Mn4CoC2P (I4/mcm)

The starting structure is that of MnFe4B2P (I4/mcm), with Mn replaced by Co, B replaced by C, and Fe replaced by Mn.

Method
VASP relaxed the atoms and the lattice in PBE, with PBE PAW potentials (C, P, Mn_pv, Co), a 520 eV cutoff, Gaussian smearing of 0.1 eV and 7×7×7 k-points along the computed cell's own vectors. The spins are collinear and spin–orbit coupling is left out, so no moment has an orbital part. An atom's moment is the part within a sphere round it, so the atoms' moments needn't add up to the cell's. In a test, a search of spin orders like the one below ended with antiparallel spins for three in four known antiferromagnets, and with parallel ones for seven in eight ferromagnets.

Computing times, on virtual CPUs of a shared Intel Xeon server
Method | k-points | Work | Runs | Total CPU time
PBE (VASP) | 7×7×7 | 1 cell of 16 atoms, relaxed | 7 | 20 h
A total includes any relaxation, mostly from another method's geometry, and further runs for band edges, spin states, other properties or references, whose cells and meshes can differ.

A machine-learned potential finds that the relaxed structure, once disturbed, distorts and gains about 49 meV per atom or more. The PBE formation energy is against the pure elements, each relaxed by the same method, and has no fitted corrections. In a test on known compounds, such values lay typically 0.05 eV per atom from measured enthalpies, and over 0.18 in one case of ten. It doesn't show whether the crystal is stable against other compounds.

Structure
The crystal is tetragonal (I4/mcm). Its 16-atom cell in fractional coordinates:
a, b, c = 6.145, 6.145, 6.145 Å; α, β, γ = 126.53°, 126.53°, 79.01°
C 0.848 0.348 0.196
C 0.152 0.652 0.804
C 0.348 0.152 0.5
C 0.652 0.848 0.5
P 0.25 0.25 0
P 0.75 0.75 0
Mn 0.5164 0.0164 0.8016
Mn 0.2148 0.7148 0.1984
Mn 0.0164 0.2148 0.5
Mn 0.7148 0.5164 0.5
Mn 0.4836 0.9836 0.1984
Mn 0.7852 0.2852 0.8016
Mn 0.9836 0.7852 0.5
Mn 0.2852 0.4836 0.5
Co 0.5 0.5 0
Co 0 0 0

Spin moments in μB, in the same order of atoms:
PBE: 0.00 0.00 0.00 0.00 0.00 0.00 0.00 0.00 0.00 0.00 0.00 0.00 0.00 0.00 0.00 0.00

Results
Property | Method and value
Net spin moment of the 16-atom cell | PBE gives 0.00 μB
Formation energy | PBE gives −0.041 eV/atom
Volume | PBE gives 9.06 Å³ per atom

In PBE the state given has no atom with a moment of 0.1 μB or more, and no gap or one of under 0.1 eV. Its spins started with sizes of 4 μB on Mn and 2.5 μB on Co. The crystal was first relaxed from a start with parallel spins, and two other patterns of signs were then tried at that geometry. The first state is the one given. The nearest other had antiparallel spins that cancel, and lay within 1 meV per atom of Co or Mn of it, above or below. So small a difference leaves the true order open. The relaxation kept the symmetry of the atoms and their starting spins. Any distortions of under 0.02 Å were then averaged out.